Monoclinic Zr2Sn2S4SeTe3 from first principles

This crystal was modelled from Sn4S4SeTe3 (Cm; itself made from SnS2 by substitution) by making a 1 + 1 superlattice of Sn and Zr (100) planes (on the ordered crystal's own axes).

Method
PBEsol: plane-wave DFT (VASP), gave the structure
SevenNet-0: machine-learned potential, relaxed for itself
r2SCAN: meta-GGA DFT (VASP), at the PBEsol geometry

Computing times, on virtual CPUs of a shared server
Method | k-points | One run
PBEsol (VASP) | 5×5×5 | 4.1 min on 2 CPUs
r2SCAN (VASP) | 5×5×5 | 7 min on 2 CPUs
SevenNet-0 | n/a | under 1 s on 1 CPU
One run is the wall time to compute the 12-atom cell from scratch, at fixed geometry with those k-points, plus any analysis of its bands, orbitals and charges, which differs between methods.

The density of states is a broadened average over interpolated bands, and can be 20% or more from the value at the Fermi level itself. The formation energy's elemental references include the S8 molecule.

Properties
Property | Method and value
Formation energy (eV/atom) | PBEsol gives −0.764, SevenNet-0 gives −0.809
Volume per atom (Å³) | PBEsol gives 27.39, SevenNet-0 gives 28.27
Bulk modulus (GPa) | SevenNet-0 gives 24
Density of states within 0.4 eV of E_F (states/eV per atom) | PBEsol gives 0.27, r2SCAN gives 0.20

It has no band gap in PBEsol.

Stability
At 0 K, SevenNet-0 finds no imaginary vibration at the zone centre.

Structure
Monoclinic, Cm (No. 8), with a = 13.038 Å, b = 8.326 Å, c = 7.220 Å, β = 123.0°
S 4b (0.3772, 0.214, 0.381), 4b (0.3652, 0.211, 0.869)
Se 2a (0.6328, 0, 0.892)
Zr 2a (0.3852, 0, 0.136), 2a (0.3900, 0, 0.646)
Sn 4b (0.1182, 0.259, 0.619)
Te 2a (0.6500, 0, 0.364), 2a (0.1121, 0, 0.323), 2a (0.1088, 0, 0.903)